Crystal record: Bi2S2Se (P2/m)

Bi2S2Se was built from Bi2Te2Se (P2/m; itself made from Bi2Te3 by substitution) by replacing Te by S.

PBE+D3(BJ): plane-wave DFT (GPAW), gave the structure
HSE06@PBE: hybrid DFT (GPAW), at the PBE+D3(BJ) geometry
MACE-MPA-0+D3(BJ): machine-learned potential, relaxed for itself
r2SCAN+D4: meta-GGA DFT (VASP), at the PBE+D3(BJ) geometry

Computing times, on virtual CPUs of a shared server
Method | k-points | One run
PBE+D3(BJ) (GPAW) | 4×6×3 | 2.8 min on 4 CPUs
r2SCAN+D4 (VASP) | 4×6×3 | not given
HSE06@PBE (GPAW) | 2×4×2 | 2 min on 6 CPUs
MACE-MPA-0+D3(BJ) | n/a | under 1 s on 1 CPU
One run is the wall time to compute the 10-atom cell from scratch, at fixed geometry with those k-points, plus any analysis of its bands, orbitals and charges, which differs between methods.

Spin-orbit coupling is left out of the properties listed below, though the crystal holds Bi. The formation energy's elemental references include the S8 molecule.

The crystal is monoclinic, P2/m (No. 10), with a = 7.008 Å, b = 4.050 Å, c = 9.546 Å, β = 103.7°. Its sites are Se 2n (0.286, 1/2, 0.372); S 2m (0.218, 0, 0.648), 1a (0, 0, 0), 1e (1/2, 1/2, 0); Bi 2m (0.400, 0, 0.198), 2n (0.105, 1/2, 0.804).

Property | Method and value
Band gap (eV) | PBE+D3(BJ) gives 0.29, HSE06@PBE gives 0.75, r2SCAN+D4 gives 0.58
Formation energy (eV/atom) | PBE+D3(BJ) gives −0.459, MACE-MPA-0+D3(BJ) gives −0.480
Volume per atom (Å³) | PBE+D3(BJ) gives 26.32, MACE-MPA-0+D3(BJ) gives 26.45
Bulk modulus (GPa) | MACE-MPA-0+D3(BJ) gives 38

The PBE+D3(BJ) gap is so narrow that the bands may be crossed or inverted.

At 0 K, MACE-MPA-0+D3(BJ) finds no imaginary vibration in a supercell of 80 atoms.